Relaxed structures: La2O2Se

One point defect at a time was put into La2O2Se: O vacancy; Se vacancy; La vacancy. The perfect cell has 30 atoms. Its lattice was held, and the atoms relaxed.

A neutral O vacancy in La2O2Se (P-3m1), 30-atom cell, relaxed in PBEsol (VASP):
{"group": "P31m", "cell": {"a": 7.007, "c": 14.187}, "sites": [["La", "1a", 0, 0, 0.3624], ["La", "1a", 0, 0, 0.8559], ["La", "2b", "1/3", "2/3", 0.3556], ["La", "2b", "1/3", "2/3", 0.8573], ["La", "3c", 0, 0.6509, 0.1423], ["La", "3c", 0, 0.6663, 0.6449], ["O", "1a", 0, 0, 0.6872], ["O", "2b", "1/3", "2/3", 0.1888], ["O", "2b", "1/3", "2/3", 0.6879], ["O", "3c", 0, 0.6663, 0.812], ["O", "3c", 0, 0.6729, 0.31], ["Se", "3c", 0, 0.328, 0.0002], ["Se", "3c", 0, 0.3357, 0.4998]]}

A neutral Se vacancy in La2O2Se (P-3m1), 30-atom cell, relaxed in PBEsol (VASP):
{"group": "P-31m", "cell": {"a": 7.007, "c": 14.187}, "sites": [["La", "6k", 0, 0.332, 0.1431], ["La", "6k", 0, 0.333, 0.6446], ["O", "6k", 0, 0.3336, 0.8137], ["O", "6k", 0, 0.3338, 0.3113], ["Se", "1b", 0, 0, 0.5], ["Se", "2c", "1/3", "2/3", 0], ["Se", "2d", "1/3", "2/3", 0.5]]}

A neutral La vacancy in La2O2Se (P-3m1), 30-atom cell, spin-polarized, relaxed in PBEsol (VASP):
{"group": "P31m", "cell": {"a": 7.007, "c": 14.187}, "sites": [["La", "1a", 0, 0, 0.8571], ["La", "2b", "1/3", "2/3", 0.3537], ["La", "2b", "1/3", "2/3", 0.8567], ["La", "3c", 0, 0.6653, 0.6474], ["La", "3c", 0, 0.6714, 0.1521], ["O", "1a", 0, 0, 0.1681], ["O", "1a", 0, 0, 0.691], ["O", "2b", "1/3", "2/3", 0.1804], ["O", "2b", "1/3", "2/3", 0.689], ["O", "3c", 0, 0.6124, 0.3089], ["O", "3c", 0, 0.6667, 0.8138], ["Se", "3c", 0, 0.3119, 0.5029], ["Se", "3c", 0, 0.3376, 0.9977]]}
